Crystal record: Al3AsSb2 (Pmm2)

Al3AsSb2 was built from Ga3AsSb2 (Pmm2; itself made from GaSb by substitution) by replacing Ga by Al.

How was it computed?
Our DFT code relaxed the cell in r2SCAN, with our DFT code's soft PAW datasets, plane waves to 500 eV, Gaussian smearing of 0.02 eV. That geometry also served for the hybrid HSE06 (VASP).

Computing times, on virtual CPUs of a shared AMD EPYC server
Method | k-points | One run
r2SCAN (our DFT code) | 6×2×4 | 65 s on 1 CPU
mBJ (VASP) | 6×2×4 | not given
TASK (VASP) | 6×2×4 | not given
HSE06 (VASP) | 3×1×2 | not given
HSEsol (our DFT code) | 5×2×3 | 70 s on 2 CPUs
One run is the wall time to compute the 12-atom cell from scratch, at fixed geometry with those k-points, plus any analysis of its bands, orbitals and charges, which differs between methods. Semilocal runs correct the energies, forces and stresses of HSEsol (our DFT code) for a coarse k-mesh, and a single run's time leaves them out.

Spin-orbit coupling is left out of the properties listed below, though the crystal holds Sb. For the thermal conductivity, force constants were fitted to randomly displaced supercells, with k-meshes of their own, for the phonons' Boltzmann equation with three-phonon, four-phonon and isotope scattering. The crystal is perfect, ordered and at its 0 K volume, and conduction and scattering by electrons are left out. With r2SCAN or PBEsol, half of about 90 measured crystals came within a fifth and nine in ten within a factor of 2, not counting the softest and most anharmonic, for which no value is given. A random alloy can conduct several times less than an ordered one, and tens of times less if its masses differ widely. A learned potential lacks long-range dipole forces, and is typically 10 to 25% from DFT.

Where are the atoms?
The crystal is orthorhombic (Pmm2). Its primitive cell in extended XYZ format, in Å:
12
Lattice="4.2516 0 0 0 12.7685 0 0 0 5.9994" pbc="T T T"
Al 0 0 5.938
Al 0 4.292 0.14
Al 2.126 6.384 2.915
Al 0 8.476 0.14
Al 2.126 10.48 2.927
Al 2.126 2.289 2.927
As 2.126 8.442 1.499
As 2.126 4.327 1.499
Sb 0 2.216 4.498
Sb 0 6.384 4.508
Sb 0 10.553 4.498
Sb 2.126 0 1.509

What is known of its stability?
At 0 K, r2SCAN finds no imaginary vibration at the zone centre.

What does the calculation predict?
Property | Method and value
Band gap (eV) | r2SCAN gives 1.01, HSE06 gives 1.33
Formation energy (eV/atom) | r2SCAN gives −0.362
Volume per atom (Å³) | r2SCAN gives 27.14
Mean lattice thermal conductivity at 300 K (W/(m K)) | r2SCAN gives 36.9

In r2SCAN the gap is nearly direct; the valence edge is mainly Sb p. The machine-learned potential PET-OMat-S+D3(BJ) disagrees on the formation energy, giving −0.154 eV/atom. PBEsol in our DFT code disagrees on the formation energy, giving −0.202 eV/atom.